Relaxed structures: TaNb3N4

Films of TaNb3N4 with (100) faces were cut to different thicknesses. Each has the bulk's composition, and bare surfaces. Indices refer to the conventional cell of the ordered crystal (Imm2). On the hexagonal axes of the simpler crystal in which Nb and Ta aren't told apart, (100) is of the type {11-20}. The in-plane lattice was held at the bulk's, and all atoms relaxed.

The (100) surface of TaNb3N4 (Imm2), 4.4 Å film, relaxed in PBEsol:
24
Lattice="11.0378 0 0 0 5.1201 0 0 0 15.9551" pbc="T T F"
N 1.385 2.535 6.512
N 9.653 2.535 6.512
N 4.15 2.575 6.549
N 6.888 2.575 6.549
Ta 0 1.13 6.633
Nb 5.519 1.116 6.626
Nb 2.743 4 6.639
Nb 8.295 4 6.639
N 1.379 0.014 7.978
N 4.158 0.001 7.978
N 6.88 0.001 7.978
N 9.658 0.014 7.978
Nb 2.774 1.57 7.978
Nb 8.264 1.57 7.978
Ta 5.519 3.537 7.978
Nb 0 3.563 7.978
Ta 0 1.13 9.322
Nb 5.519 1.116 9.329
Nb 2.743 4 9.316
Nb 8.295 4 9.316
N 1.385 2.535 9.443
N 9.653 2.535 9.443
N 4.15 2.575 9.406
N 6.888 2.575 9.406

The (100) surface of TaNb3N4 (Imm2), 5.9 Å film, relaxed in PBEsol:
32
Lattice="11.0378 0 0 0 5.1201 0 0 0 17.4327" pbc="T T F"
N 1.378 2.535 6.547
N 9.66 2.535 6.547
N 4.139 2.574 6.53
N 6.899 2.574 6.53
Ta 0 1.104 6.639
Nb 5.519 1.113 6.614
Nb 2.75 4.018 6.62
Nb 8.288 4.018 6.62
Nb 2.769 1.614 7.947
Nb 8.269 1.614 7.947
Ta 5.519 3.512 7.919
N 4.136 5.107 7.929
N 6.901 5.107 7.929
N 1.364 0.016 7.957
N 9.674 0.016 7.957
Nb 0 3.505 7.966
Nb 5.519 0.944 9.466
Ta 0 0.951 9.514
N 1.383 2.547 9.504
N 9.655 2.547 9.504
N 4.155 2.576 9.476
N 6.883 2.576 9.476
Nb 2.75 4.174 9.486
Nb 8.288 4.174 9.486
Nb 2.769 1.458 10.813
Nb 8.269 1.458 10.813
Nb 0 3.673 10.819
Ta 5.519 3.665 10.794
N 1.38 0.014 10.903
N 9.658 0.014 10.903
N 4.141 5.095 10.885
N 6.897 5.095 10.885

The (100) surface of TaNb3N4 (Imm2), 7.4 Å film, relaxed in PBEsol:
40
Lattice="11.0378 0 0 0 5.1201 0 0 0 18.9103" pbc="T T F"
N 1.383 2.533 6.517
N 9.654 2.533 6.517
N 4.145 2.573 6.533
N 6.893 2.573 6.533
Ta 0 1.105 6.605
Nb 5.519 1.091 6.603
Nb 2.759 4.029 6.603
Nb 8.278 4.029 6.603
Nb 2.771 1.632 7.945
Nb 8.267 1.632 7.945
Ta 5.519 3.482 7.941
N 1.37 0.014 7.968
N 9.668 0.014 7.968
Nb 0 3.488 7.951
N 4.141 5.108 7.959
N 6.897 5.108 7.959
Ta 0 0.895 9.455
Nb 5.519 0.872 9.455
N 1.377 2.55 9.455
N 4.156 2.58 9.455
N 6.882 2.58 9.455
N 9.66 2.55 9.455
Nb 2.751 4.244 9.455
Nb 8.287 4.244 9.455
N 1.37 0.014 10.943
N 9.668 0.014 10.943
Nb 2.771 1.632 10.966
Nb 8.267 1.632 10.966
Nb 0 3.488 10.96
Ta 5.519 3.482 10.969
N 4.141 5.108 10.952
N 6.897 5.108 10.952
Ta 0 1.105 12.305
Nb 5.519 1.091 12.307
Nb 2.759 4.029 12.307
Nb 8.278 4.029 12.307
N 1.383 2.533 12.393
N 9.654 2.533 12.393
N 4.145 2.573 12.378
N 6.893 2.573 12.378
